Cd2Be2ZnTe5 (R3m)

Cd2Be2ZnTe5 was derived from Cd2Hg2ZnTe5 (R3m; itself made from HgTe by substitution) by replacing Hg by Be.

Method
The geometry is from r2SCAN (VASP, 450 eV cutoff) under symmetry constraints. Values from PBEsol (VASP) and the machine-learned potential SevenNet-0 follow a separate relaxation.

Computing times, on virtual CPUs of a shared Intel Xeon server
Method | k-points | One run
r2SCAN (VASP) | 7×7×7 | 3.2 min on 8 CPUs
PBEsol (VASP) | 7×7×7 | 2.7 min on 2 CPUs
SevenNet-0 | n/a | under 1 s on 1 CPU
One run is the wall time to compute the 10-atom cell from scratch, at fixed geometry with those k-points, plus any analysis of its bands, orbitals and charges, which differs between methods.

Spin-orbit coupling is left out of the properties listed below, though the crystal holds Te.

Structure
The crystal is trigonal (R3m). Its primitive cell in POSCAR format:
Cd2Be2ZnTe5
1.0
-4.3038 0 0
-2.1519 -3.7272 0
2.1519 1.2424 17.8969
Zn Cd Te Be
1 2 5 2
Direct
0.3968 0.3968 0.1904
0.8018 0.8018 0.4055
0.6022 0.6022 0.8067
0.0466 0.0466 0.14
0.4456 0.4456 0.3369
0.8541 0.8541 0.5624
0.2461 0.2461 0.7383
0.6545 0.6545 0.9635
0.0013 0.0013 0.0038
0.2008 0.2008 0.6025

Stability
At 0 K, SevenNet-0 finds no imaginary vibration in a supercell of 40 atoms.

Properties
Band gap (eV): r2SCAN gives 1.72, PBEsol gives 1.22
Formation energy (eV/atom): r2SCAN gives −0.450, PBEsol gives −0.300, SevenNet-0 gives −0.387
Volume per atom (Å³): r2SCAN gives 28.71, PBEsol gives 27.92, SevenNet-0 gives 29.07
Bulk modulus (GPa): SevenNet-0 gives 44
Harmonic-mean electron mass (m_e): r2SCAN gives 0.143, PBEsol gives 0.115
Harmonic-mean hole mass (m_e): r2SCAN gives 0.32, PBEsol gives 0.27

In r2SCAN the gap is direct; the valence edge is mainly Te p. mBJ in the program VASP has no result, as it failed a test of convergence.